Relaxed structures: Y6ScInN8

A uniaxial stress strained Y6ScInN8 along [100]. Positive strain is tensile. Indices refer to the conventional cell of the ordered crystal (C2/m). The atoms and the rest of the lattice relaxed, so that the only stress is the imposed one.

Y6ScInN8 (C2/m), relaxed in r2SCAN (VASP):
{"group": "C2/m", "cell": {"a": 22.241, "b": 3.416, "c": 5.927, "beta": 95.35}, "sites": [["In", "2d", 0, 0.5, 0.5], ["N", "4i", 0.059, 0.5, 0.1743], ["N", "4i", 0.0593, 0, 0.6921], ["N", "4i", 0.1853, 0.5, 0.559], ["N", "4i", 0.1864, 0, 0.0625], ["Sc", "2a", 0, 0, 0], ["Y", "4i", 0.1212, 0, 0.3722], ["Y", "4i", 0.1216, 0.5, 0.8723], ["Y", "4i", 0.2498, 0.5, 0.2499]]}

Y6ScInN8 (C2/m), +1.5% uniaxial strain along [100], relaxed in r2SCAN (VASP):
{"group": "C2/m", "cell": {"a": 22.575, "b": 3.406, "c": 5.913, "beta": 95.52}, "sites": [["In", "2d", 0, 0.5, 0.5], ["N", "4i", 0.0591, 0.5, 0.1736], ["N", "4i", 0.0594, 0, 0.6913], ["N", "4i", 0.1854, 0.5, 0.5588], ["N", "4i", 0.1864, 0, 0.0622], ["Sc", "2a", 0, 0, 0], ["Y", "4i", 0.1214, 0, 0.3717], ["Y", "4i", 0.1217, 0.5, 0.872], ["Y", "4i", 0.2499, 0.5, 0.2499]]}

Y6ScInN8 (C2/m), +1.5% uniaxial strain along [100], relaxed in PBEsol (VASP):
{"group": "C2/m", "cell": {"a": 22.386, "b": 3.381, "c": 5.869, "beta": 95.54}, "sites": [["In", "2d", 0, 0.5, 0.5], ["N", "4i", 0.0592, 0.5, 0.172], ["N", "4i", 0.0596, 0, 0.6923], ["N", "4i", 0.1853, 0.5, 0.5583], ["N", "4i", 0.1865, 0, 0.0625], ["Sc", "2a", 0, 0, 0], ["Y", "4i", 0.1214, 0, 0.3715], ["Y", "4i", 0.1217, 0.5, 0.8718], ["Y", "4i", 0.2498, 0.5, 0.2499]]}

Y6ScInN8 (C2/m), +3% uniaxial strain along [100], relaxed in r2SCAN (VASP):
{"group": "C2/m", "cell": {"a": 22.909, "b": 3.396, "c": 5.902, "beta": 95.74}, "sites": [["In", "2d", 0, 0.5, 0.5], ["N", "4i", 0.0593, 0.5, 0.1726], ["N", "4i", 0.0594, 0, 0.6903], ["N", "4i", 0.1854, 0.5, 0.5586], ["N", "4i", 0.1864, 0, 0.0618], ["Sc", "2a", 0, 0, 0], ["Y", "4i", 0.1217, 0, 0.3711], ["Y", "4i", 0.1217, 0.5, 0.8716], ["Y", "4i", 0.2499, 0.5, 0.2498]]}

Y6ScInN8 (C2/m), +3% uniaxial strain along [100], relaxed in PBEsol (VASP):
{"group": "C2/m", "cell": {"a": 22.717, "b": 3.371, "c": 5.855, "beta": 95.74}, "sites": [["In", "2d", 0, 0.5, 0.5], ["N", "4i", 0.0593, 0.5, 0.1712], ["N", "4i", 0.0597, 0, 0.6913], ["N", "4i", 0.1854, 0.5, 0.558], ["N", "4i", 0.1865, 0, 0.062], ["Sc", "2a", 0, 0, 0], ["Y", "4i", 0.1216, 0, 0.3708], ["Y", "4i", 0.1217, 0.5, 0.8713], ["Y", "4i", 0.2499, 0.5, 0.2498]]}

Y6ScInN8 (C2/m), +4.5% uniaxial strain along [100], relaxed in r2SCAN (VASP):
{"group": "C2/m", "cell": {"a": 23.243, "b": 3.387, "c": 5.894, "beta": 96.02}, "sites": [["In", "2d", 0, 0.5, 0.5], ["N", "4i", 0.0594, 0.5, 0.1714], ["N", "4i", 0.0595, 0, 0.689], ["N", "4i", 0.1855, 0.5, 0.5582], ["N", "4i", 0.1864, 0, 0.0613], ["Sc", "2a", 0, 0, 0], ["Y", "4i", 0.1217, 0.5, 0.871], ["Y", "4i", 0.1219, 0, 0.3702], ["Y", "4i", 0.2499, 0.5, 0.2498]]}

Y6ScInN8 (C2/m), +4.5% uniaxial strain along [100], relaxed in PBEsol (VASP):
{"group": "C2/m", "cell": {"a": 23.048, "b": 3.362, "c": 5.845, "beta": 96.0}, "sites": [["In", "2d", 0, 0.5, 0.5], ["N", "4i", 0.0595, 0.5, 0.17], ["N", "4i", 0.0597, 0, 0.69], ["N", "4i", 0.1855, 0.5, 0.5577], ["N", "4i", 0.1865, 0, 0.0615], ["Sc", "2a", 0, 0, 0], ["Y", "4i", 0.1217, 0.5, 0.8707], ["Y", "4i", 0.1219, 0, 0.3699], ["Y", "4i", 0.2499, 0.5, 0.2498]]}

Y6ScInN8 (C2/m), +4.5% uniaxial strain along [100], other dimensions held, relaxed in r2SCAN (VASP):
{"group": "C2/m", "cell": {"a": 23.243, "b": 3.416, "c": 5.93, "beta": 95.59}, "sites": [["In", "2d", 0, 0.5, 0.5], ["N", "4i", 0.0594, 0.5, 0.1727], ["N", "4i", 0.0596, 0, 0.6905], ["N", "4i", 0.1855, 0.5, 0.5586], ["N", "4i", 0.1865, 0, 0.0619], ["Sc", "2a", 0, 0, 0], ["Y", "4i", 0.1217, 0.5, 0.8717], ["Y", "4i", 0.1219, 0, 0.371], ["Y", "4i", 0.2499, 0.5, 0.2497]]}

Y6ScInN8 (C2/m), +4.5% uniaxial strain along [100], other dimensions held, relaxed in PBEsol (VASP):
{"group": "C2/m", "cell": {"a": 23.047, "b": 3.391, "c": 5.887, "beta": 95.63}, "sites": [["In", "2d", 0, 0.5, 0.5], ["N", "4i", 0.0595, 0.5, 0.171], ["N", "4i", 0.0599, 0, 0.6914], ["N", "4i", 0.1854, 0.5, 0.5579], ["N", "4i", 0.1866, 0, 0.0621], ["Sc", "2a", 0, 0, 0], ["Y", "4i", 0.1217, 0.5, 0.8714], ["Y", "4i", 0.1219, 0, 0.3707], ["Y", "4i", 0.2499, 0.5, 0.2497]]}
